Relaxed structures: VWZn

Biaxial strain was applied to VWZn in the (11-20) plane. Positive strain is tensile. The atoms and the rest of the lattice relaxed, so that the only stress is the imposed one.

VWZn (P3m1), relaxed in BEEF-vdW (VASP):
{"group": "P3m1", "cell": {"a": 4.438, "c": 2.591}, "sites": [["V", "1b", "1/3", "2/3", 0.9713], ["W", "1c", "2/3", "1/3", 0.2918], ["Zn", "1a", 0, 0, 0.6596]]}

VWZn (P3m1), -2% biaxial strain in the (11-20) plane, relaxed in r2SCAN (VASP):
{"group": "Cm", "cell": {"a": 7.475, "b": 4.471, "c": 2.516, "beta": 90.0}, "sites": [["V", "2a", 0.0002, 0, 0.9703], ["W", "2a", 0.3324, 0, 0.2978], ["Zn", "2a", 0.1674, 0.5, 0.6544]]}

VWZn (P3m1), -2% biaxial strain in the (11-20) plane, relaxed in PBEsol (VASP):
{"group": "Cm", "cell": {"a": 7.435, "b": 4.447, "c": 2.5, "beta": 90.0}, "sites": [["V", "2a", 0.0001, 0, 0.9679], ["W", "2a", 0.3326, 0, 0.2977], ["Zn", "2a", 0.1673, 0.5, 0.657]]}

VWZn (P3m1), -2% biaxial strain in the (11-20) plane, relaxed in BEEF-vdW (VASP):
{"group": "Cm", "cell": {"a": 7.533, "b": 4.503, "c": 2.539, "beta": 90.0}, "sites": [["V", "2a", 0.0002, 0, 0.968], ["W", "2a", 0.3325, 0, 0.2951], ["Zn", "2a", 0.1673, 0.5, 0.6595]]}

VWZn (P3m1), -1% biaxial strain in the (11-20) plane, relaxed in r2SCAN (VASP):
{"group": "Cm", "cell": {"a": 7.552, "b": 4.438, "c": 2.542, "beta": 90.0}, "sites": [["V", "2a", 0.0001, 0, 0.9716], ["W", "2a", 0.3328, 0, 0.2963], ["Zn", "2a", 0.1671, 0.5, 0.6546]]}

VWZn (P3m1), -1% biaxial strain in the (11-20) plane, relaxed in PBEsol (VASP):
{"group": "Cm", "cell": {"a": 7.511, "b": 4.414, "c": 2.526, "beta": 90.0}, "sites": [["V", "2a", 0.0001, 0, 0.9694], ["W", "2a", 0.3329, 0, 0.296], ["Zn", "2a", 0.167, 0.5, 0.6572]]}

VWZn (P3m1), -1% biaxial strain in the (11-20) plane, relaxed in BEEF-vdW (VASP):
{"group": "Cm", "cell": {"a": 7.609, "b": 4.471, "c": 2.565, "beta": 90.0}, "sites": [["V", "2a", 0.0001, 0, 0.9696], ["W", "2a", 0.3329, 0, 0.2935], ["Zn", "2a", 0.167, 0.5, 0.6595]]}

VWZn (P3m1), +1% biaxial strain in the (11-20) plane, relaxed in r2SCAN (VASP):
{"group": "Cm", "cell": {"a": 7.704, "b": 4.369, "c": 2.593, "beta": 90.0}, "sites": [["V", "2a", 0.0002, 0, 0.026], ["W", "2a", 0.1661, 0.5, 0.7081], ["Zn", "2a", 0.3337, 0, 0.3433]]}

VWZn (P3m1), +1% biaxial strain in the (11-20) plane, relaxed in PBEsol (VASP):
{"group": "Cm", "cell": {"a": 7.662, "b": 4.345, "c": 2.577, "beta": 90.0}, "sites": [["V", "2a", 0.0002, 0, 0.027], ["W", "2a", 0.1662, 0.5, 0.7074], ["Zn", "2a", 0.3336, 0, 0.343]]}

VWZn (P3m1), +1% biaxial strain in the (11-20) plane, relaxed in BEEF-vdW (VASP):
{"group": "Cm", "cell": {"a": 7.763, "b": 4.403, "c": 2.617, "beta": 90.0}, "sites": [["V", "2a", 0.0002, 0, 0.0268], ["W", "2a", 0.1662, 0.5, 0.7102], ["Zn", "2a", 0.3336, 0, 0.3404]]}

VWZn (P3m1), +2% biaxial strain in the (11-20) plane, relaxed in r2SCAN (VASP):
{"group": "Cm", "cell": {"a": 7.781, "b": 4.331, "c": 2.619, "beta": 90.0}, "sites": [["V", "2a", 0.0005, 0, 0.0233], ["W", "2a", 0.1655, 0.5, 0.71], ["Zn", "2a", 0.334, 0, 0.3441]]}

VWZn (P3m1), +2% biaxial strain in the (11-20) plane, relaxed in PBEsol (VASP):
{"group": "Cm", "cell": {"a": 7.738, "b": 4.306, "c": 2.602, "beta": 90.0}, "sites": [["V", "2a", 0.0004, 0, 0.0256], ["W", "2a", 0.1657, 0.5, 0.709], ["Zn", "2a", 0.3339, 0, 0.3428]]}

VWZn (P3m1), +2% biaxial strain in the (11-20) plane, relaxed in BEEF-vdW (VASP):
{"group": "Cm", "cell": {"a": 7.84, "b": 4.365, "c": 2.643, "beta": 90.0}, "sites": [["V", "2a", 0.0005, 0, 0.0246], ["W", "2a", 0.1656, 0.5, 0.7123], ["Zn", "2a", 0.3339, 0, 0.3406]]}

VWZn (P3m1), +2% biaxial strain in the (11-20) plane, other dimensions held, relaxed in r2SCAN (VASP):
{"group": "Cm", "cell": {"a": 7.781, "b": 4.404, "c": 2.619, "beta": 90.0}, "sites": [["V", "2a", 0.0004, 0, 0.024], ["W", "2a", 0.166, 0.5, 0.7087], ["Zn", "2a", 0.3337, 0, 0.3448]]}

VWZn (P3m1), +2% biaxial strain in the (11-20) plane, other dimensions held, relaxed in PBEsol (VASP):
{"group": "Cm", "cell": {"a": 7.738, "b": 4.38, "c": 2.602, "beta": 90.0}, "sites": [["V", "2a", 0.0003, 0, 0.0258], ["W", "2a", 0.1661, 0.5, 0.708], ["Zn", "2a", 0.3336, 0, 0.3437]]}

VWZn (P3m1), +2% biaxial strain in the (11-20) plane, other dimensions held, relaxed in BEEF-vdW (VASP):
{"group": "Cm", "cell": {"a": 7.84, "b": 4.438, "c": 2.643, "beta": 90.0}, "sites": [["V", "2a", 0.0003, 0, 0.025], ["W", "2a", 0.166, 0.5, 0.7112], ["Zn", "2a", 0.3336, 0, 0.3412]]}
